Relaxed structures: In3Al2P3As2

One point defect at a time was put into In3Al2P3As2: In vacancy (site 1 of 3); Al-on-In antisite (site 1 of 3); In vacancy (site 2 of 3). The perfect cell has 30 atoms. Its lattice was held, and the atoms relaxed.

In3Al2P3As2 (Cm), relaxed in PBEsol:
{"group": "Cm", "cell": {"a": 7.087, "b": 4.092, "c": 16.937, "beta": 98.02}, "sites": [["Al", "2a", 0.2001, 0, 0.5997], ["Al", "2a", 0.4995, 0.5, 0.9978], ["As", "2a", 0.2481, 0, 0.7453], ["As", "2a", 0.4488, 0, 0.3471], ["In", "2a", 0.1016, 0.5, 0.8057], ["In", "2a", 0.3023, 0.5, 0.4075], ["In", "2a", 0.3972, 0, 0.1912], ["P", "2a", 0.0462, 0, 0.1383], ["P", "2a", 0.1528, 0.5, 0.9577], ["P", "2a", 0.3535, 0.5, 0.5597]]}

A neutral In vacancy (site 1 of 3) in In3Al2P3As2 (Cm), 30-atom cell, relaxed in PBEsol:
29
Lattice="6.1376 -3.5436 0 -6.1376 -3.5436 0 2.0459 -1.1812 -16.7716" pbc="T T T"
P -2.032 -5.895 -16.149
P 2.043 -5.923 -16.149
P -0.019 -2.351 -16.139
In -2.038 -5.903 -13.602
In 2.047 -5.914 -13.602
In -0.006 -2.359 -13.584
As 0.003 -7.082 -12.497
As -2.049 -3.549 -12.497
As 2.056 -3.549 -12.514
Al -0.001 -7.084 -10.016
Al -2.049 -3.544 -10.016
Al 2.045 -3.543 -10.026
P 0.001 -4.708 -9.328
P 4.102 -4.731 -9.329
P 2.032 -1.19 -9.328
In 4.236 -4.808 -6.731
In 0.005 -4.55 -6.731
In 1.897 -1.273 -6.731
As -2.039 -5.905 -5.783
As 2.048 -5.912 -5.783
As 0 -2.363 -5.233
In -2.044 -5.901 -3.112
In 2.042 -5.91 -3.112
P 6.133 -3.822 -2.48
P -1.807 -3.401 -2.48
P 1.815 -3.41 -2.481
Al -2.021 -3.524 -0.12
Al 2.014 -3.525 -0.117
Al -0.005 -0.032 -0.12

A neutral Al-on-In antisite (site 1 of 3) in In3Al2P3As2 (Cm), 30-atom cell, relaxed in PBEsol:
30
Lattice="6.1376 -3.5436 0 -6.1376 -3.5436 0 2.0459 -1.1812 -16.7716" pbc="T T T"
P -2.035 -5.899 -16.088
P 2.045 -5.919 -16.088
P -0.013 -2.355 -16.081
In -2.039 -5.904 -13.53
In 2.047 -5.913 -13.53
In -0.004 -2.36 -13.519
As 0.002 -7.084 -12.494
As -2.048 -3.546 -12.494
As 2.051 -3.547 -12.51
Al 2.047 -3.544 -10.053
Al -0.001 -7.084 -10.043
Al -2.05 -3.544 -10.043
P 0 -4.713 -9.36
P 4.098 -4.728 -9.36
P 2.036 -1.187 -9.36
In 0.002 -4.687 -6.796
In 4.124 -4.743 -6.796
In 2.015 -1.202 -6.796
As -2.043 -5.906 -5.826
As 2.047 -5.908 -5.826
As 0 -2.363 -5.662
In 2.045 -5.906 -3.211
Al 0 -2.362 -3.18
In 4.091 -2.362 -3.211
P 6.137 -3.657 -2.376
P -1.948 -3.486 -2.376
P 1.947 -3.487 -2.376
Al -2.03 -3.532 -0.004
Al 2.029 -3.534 -0.004
Al -0.002 -0.019 -0.004

A neutral In vacancy (site 2 of 3) in In3Al2P3As2 (Cm), 30-atom cell, relaxed in PBEsol:
29
Lattice="6.1376 -3.5436 0 -6.1376 -3.5436 0 2.0459 -1.1812 -16.7716" pbc="T T T"
P 2.047 -5.906 -16.093
P -0.002 -2.361 -16.066
P 4.089 -2.361 -16.066
In -2.043 -5.904 -13.501
In 2.044 -5.905 -13.523
In -0.001 -2.366 -13.501
As 0.006 -7.082 -12.436
As 2.045 -3.551 -12.436
As -2.047 -3.543 -12.43
Al -0.002 -7.045 -9.928
Al -2.017 -3.56 -9.922
Al 2.009 -3.563 -9.928
P 4.09 -4.721 -9.305
P 2.041 -1.182 -9.305
P -0.004 -4.722 -9.238
In 4.098 -4.717 -6.696
In 2.043 -1.19 -6.696
As -1.628 -5.656 -5.964
As 1.66 -5.683 -5.954
As -0.008 -2.849 -5.964
In -2.023 -5.892 -3.341
In 2.023 -5.893 -3.325
In -0.001 -2.389 -3.341
P 6.135 -3.565 -2.386
P -2.061 -3.535 -2.384
P 2.063 -3.531 -2.386
Al -2.057 -3.537 -0.012
Al 2.053 -3.536 -0.016
Al -0.002 -0.01 -0.016
